NiRh4Al5 (P4/m)

NiRh4Al5 was derived from IrRh4Al5 (P4/m; itself made from RhAl by substitution) by replacing Ir by Ni.

How was it computed?
The geometry is from PBEsol (VASP, 450 eV cutoff) under symmetry constraints. Values from the machine-learned potential PET-OMat-S follow a separate relaxation.

Computing times, on virtual CPUs of a shared server
Method | k-points | One run
PBEsol (VASP) | 5×5×11 | 2.6 min on 1 CPU
r2SCAN (VASP) | 5×5×11 | 4.2 min on 2 CPUs
PET-OMat-S | n/a | under 1 s on 1 CPU
One run is the wall time to compute the 10-atom cell from scratch, at fixed geometry with those k-points, plus any analysis of its bands, orbitals and charges, which differs between methods.

The density of states is a broadened average over interpolated bands, and can be 20% or more from the value at the Fermi level itself. The properties listed below are for a state with no moment on Ni.

Where are the atoms?
The crystal is tetragonal (P4/m). Its primitive cell in JSON:
{"lattice_angstrom": [[6.6054, 0.0, 0.0], [0.0, 6.6054, 0.0], [0.0, 0.0, 2.9545]], "species": ["Al", "Al", "Al", "Al", "Al", "Rh", "Rh", "Rh", "Rh", "Ni"], "fractional": [[0.9014, 0.2917, 0.0], [0.0986, 0.7083, 0.0], [0.2917, 0.0986, 0.0], [0.5, 0.5, 0.0], [0.7083, 0.9014, 0.0], [0.8019, 0.5984, 0.5], [0.1981, 0.4016, 0.5], [0.4016, 0.8019, 0.5], [0.5984, 0.1981, 0.5], [0.0, 0.0, 0.5]]}

What does the calculation predict?
Method | Formation energy (eV/atom) | Volume per atom (Å³) | Bulk modulus (GPa) | Density of states at E_F (states/eV per atom)
PBEsol | −0.989 | 12.89 | n/a | 0.41
PET-OMat-S | −0.978 | 13.26 | 180 | n/a

It has no band gap in PBEsol.

What is known of its stability?
At 0 K, PET-OMat-S finds no imaginary vibration in a supercell of 20 atoms.